Relaxed structures: VO2

The amount of Se in VO2 was varied, by putting it in place of one O atom in cells of 24, 12 and 6 atoms. In each cell the atoms and the lattice relaxed.

VO2 (P42/mnm), spin-polarized, relaxed in r2SCAN+rVV10:
{"group": "P4_2/mnm", "cell": {"a": 4.529, "c": 2.826}, "sites": [["O", "4f", 0.2002, 0.2002, 0], ["V", "2b", 0, 0, 0.5]]}

VO2 (P42/mnm), spin-polarized, relaxed in HSE06:
{"group": "P4_2/mnm", "cell": {"a": 4.525, "c": 2.848}, "sites": [["O", "4f", 0.1975, 0.1975, 0], ["V", "2b", 0, 0, 0.5]]}

Se substituting for O in VO2 (P42/mnm), 6.25% Se, spin-polarized, relaxed in r2SCAN+rVV10:
{"group": "Imm2", "cell": {"a": 6.217, "b": 11.522, "c": 7.421}, "sites": [["O", "2a", 0, 0, 0.1871], ["O", "2b", 0, 0.5, 0.187], ["O", "2b", 0, 0.5, 0.8201], ["O", "4d", 0, 0.2475, 0.8467], ["O", "4d", 0, 0.2611, 0.2039], ["O", "8e", 0.1905, 0.3729, 0.5259], ["O", "8e", 0.1937, 0.1265, 0.4779], ["Se", "2a", 0, 0, 0.7777], ["V", "2a", 0, 0, 0.4171], ["V", "2b", 0, 0.5, 0.5852], ["V", "4d", 0, 0.1414, 0.9967], ["V", "4d", 0, 0.2541, 0.4394], ["V", "4d", 0, 0.3854, 0.0184]]}

Se substituting for O in VO2 (P42/mnm), 12.5% Se, spin-polarized, relaxed in r2SCAN:
12
Lattice="5.7493 0.4902 -0.2042 1.9662 4.9673 2.19 -2.6454 -0.4902 5.1087" pbc="T T T"
O 5.342 1.894 1.733
O 2.078 0.623 2.119
O 3.912 3.587 2.638
O 1.032 3.861 2.781
V -0.079 2.546 3.485
V 2.64 4.853 3.468
O 1.179 1.404 4.443
Se -1.644 0.695 4.475
O -0.251 3.097 5.349
O 2.531 3.8 5.267
V 1.498 2.577 5.921
V 4.204 4.853 5.939

Se substituting for O in VO2 (P42/mnm), 12.5% Se, spin-polarized, relaxed in PBEsol (doubtful):
12
Lattice="5.5475 0.2613 -0.1073 1.7589 4.7449 2.2905 -2.4713 -0.2613 4.9678" pbc="T T T"
O 2.329 0.936 1.93
O 5.178 1.607 1.872
O 3.684 3.375 2.817
O 0.946 3.783 2.805
V -0.112 2.53 3.475
V 2.595 4.674 3.746
O 1.13 1.345 4.347
Se -1.58 0.793 4.404
O -0.364 3.113 5.293
O 2.328 3.598 5.334
V 3.878 4.674 5.772
V 1.2 2.264 6.048

Se substituting for O in VO2 (P42/mnm), 12.5% Se, spin-polarized, relaxed in r2SCAN+rVV10:
12
Lattice="5.7259 0.4782 -0.1951 1.9535 4.9426 2.1924 -2.6271 -0.4782 5.0914" pbc="T T T"
O 5.317 1.871 1.739
O 2.087 0.636 2.108
O 3.888 3.563 2.644
O 1.025 3.844 2.78
V -0.082 2.534 3.481
V 2.631 4.832 3.469
O 1.176 1.393 4.438
Se -1.627 0.705 4.459
O -0.254 3.085 5.343
O 2.525 3.786 5.259
V 1.491 2.561 5.914
V 4.188 4.832 5.93

Se substituting for O in VO2 (P42/mnm), 12.5% Se, spin-polarized, relaxed in HSE06:
12
Lattice="5.7558 0.5037 -0.2241 1.9705 4.9834 2.1716 -2.666 -0.5037 5.106" pbc="T T T"
O 5.35 1.921 1.727
O 2.066 0.617 2.111
O 3.934 3.598 2.623
O 1.021 3.86 2.772
V 2.639 4.865 3.449
V -0.063 2.576 3.459
O 1.153 1.417 4.414
Se -1.659 0.689 4.468
O -0.263 3.094 5.31
O 2.507 3.791 5.251
V 1.487 2.583 5.896
V 4.192 4.865 5.902

Se substituting for O in VO2 (P42/mnm), 25% Se, spin-polarized, relaxed in r2SCAN:
6
Lattice="1.515 0 2.3938 4.2925 0.5912 -2.7167 0.4995 5.08 -0.3161" pbc="T T T"
O 3.776 4.468 -2.389
V 2.642 3.126 -1.672
V 5.336 5.418 -1.701
O 3.882 1.96 -0.781
Se 0.996 1.178 -0.63
O 2.414 3.698 0.149

Se substituting for O in VO2 (P42/mnm), 25% Se, spin-polarized, relaxed in PBEsol:
6
Lattice="1.4902 0 2.3546 4.2665 0.5569 -2.7002 0.4706 5.0492 -0.2978" pbc="T T T"
O 3.731 4.415 -2.361
V 5.275 5.361 -1.69
V 2.59 3.065 -1.639
O 3.857 1.911 -0.792
Se 1.003 1.187 -0.635
O 2.36 3.683 0.155

Se substituting for O in VO2 (P42/mnm), 25% Se, spin-polarized, relaxed in r2SCAN+rVV10:
6
Lattice="1.5084 0 2.3833 4.2789 0.5843 -2.7081 0.4937 5.0639 -0.3125" pbc="T T T"
O 3.759 4.449 -2.379
V 2.625 3.106 -1.661
V 5.315 5.397 -1.695
O 3.872 1.943 -0.782
Se 1 1.183 -0.633
O 2.396 3.69 0.152

Se substituting for O in VO2 (P42/mnm), 25% Se, spin-polarized, relaxed in HSE06:
6
Lattice="1.504 0 2.3764 4.3084 0.6096 -2.7267 0.5151 5.0987 -0.326" pbc="T T T"
O 3.782 4.476 -2.394
V 2.686 3.179 -1.7
V 5.358 5.451 -1.727
O 3.878 2.005 -0.79
Se 0.989 1.17 -0.626
O 2.446 3.699 0.116
